Relaxed structures: V2CoNiSi2

Biaxial strain was applied to V2CoNiSi2 in the (001) plane. Positive strain is tensile. The atoms and the rest of the lattice relaxed, so that the only stress is the imposed one.

V2CoNiSi2 (P-4m2), -1% biaxial strain in the (001) plane, spin-polarized, relaxed in PBEsol (GPAW):
{"group": "P-4m2", "cell": {"a": 3.779, "c": 5.45}, "sites": [["Co", "1a", 0, 0, 0], ["Ni", "1c", 0.5, 0.5, 0.5], ["Si", "2g", 0, 0.5, 0.7476], ["V", "2g", 0, 0.5, 0.2413]]}

V2CoNiSi2 (P-4m2), -0.5% biaxial strain in the (001) plane, spin-polarized, relaxed in PBEsol (GPAW):
{"group": "P-4m2", "cell": {"a": 3.798, "c": 5.425}, "sites": [["Co", "1a", 0, 0, 0], ["Ni", "1c", 0.5, 0.5, 0.5], ["Si", "2g", 0, 0.5, 0.7475], ["V", "2g", 0, 0.5, 0.2413]]}

V2CoNiSi2 (P-4m2), +0.5% biaxial strain in the (001) plane, spin-polarized, relaxed in PBEsol (GPAW):
{"group": "P-4m2", "cell": {"a": 3.836, "c": 5.377}, "sites": [["Co", "1a", 0, 0, 0], ["Ni", "1c", 0.5, 0.5, 0.5], ["Si", "2g", 0, 0.5, 0.7473], ["V", "2g", 0, 0.5, 0.2415]]}

V2CoNiSi2 (P-4m2), +1% biaxial strain in the (001) plane, spin-polarized, relaxed in PBEsol (GPAW):
{"group": "P-4m2", "cell": {"a": 3.855, "c": 5.354}, "sites": [["Co", "1a", 0, 0, 0], ["Ni", "1c", 0.5, 0.5, 0.5], ["Si", "2g", 0, 0.5, 0.7472], ["V", "2g", 0, 0.5, 0.2416]]}

V2CoNiSi2 (P-4m2), +1% biaxial strain in the (001) plane, other dimensions held, spin-polarized, relaxed in PBEsol (GPAW):
{"group": "P-4m2", "cell": {"a": 3.855, "c": 5.401}, "sites": [["Co", "1a", 0, 0, 0], ["Ni", "1c", 0.5, 0.5, 0.5], ["Si", "2g", 0, 0.5, 0.7473], ["V", "2g", 0, 0.5, 0.2413]]}
